Relaxed structures: BiSb3Se2Te4

Sheets with different numbers of (100) layers were taken from layered BiSb3Se2Te4, stacked as in the bulk. Indices refer to the conventional cell of the ordered crystal (Cm). On the hexagonal axes of the simpler crystal in which Sb and Bi aren't told apart, (100) is of the type {0001}. Each sheet stands free in vacuum, and its atoms and in-plane lattice relaxed.

A sheet of BiSb3Se2Te4 (Cm), 3 layers, relaxed in PBE+D3(BJ):
30
Lattice="4.2076 0 0 0 7.2933 0 0 0 39.7225" pbc="T T F"
Te 2.104 1.272 6.448
Te 0 4.791 6.483
Bi 0 0.001 8.239
Sb 2.104 3.629 8.224
Se 0 2.441 10.05
Se 2.104 6.058 10.068
Sb 2.104 1.218 11.795
Sb 0 4.866 11.833
Te 2.104 3.638 13.549
Te 0 0.008 13.555
Te 0 2.47 16.307
Te 2.104 6.014 16.334
Bi 2.104 1.208 18.11
Sb 0 4.84 18.082
Se 2.104 3.657 19.904
Se 0 7.261 19.925
Sb 0 2.421 21.657
Sb 2.104 6.066 21.696
Te 2.104 1.214 23.412
Te 0 4.841 23.409
Te 2.104 3.674 26.167
Te 0 7.221 26.191
Sb 2.104 6.041 27.943
Bi 0 2.41 27.974
Se 2.104 1.176 29.785
Se 0 4.869 29.756
Sb 2.104 3.629 31.516
Sb 0 7.272 31.569
Te 0 2.427 33.257
Te 2.104 6.049 33.278
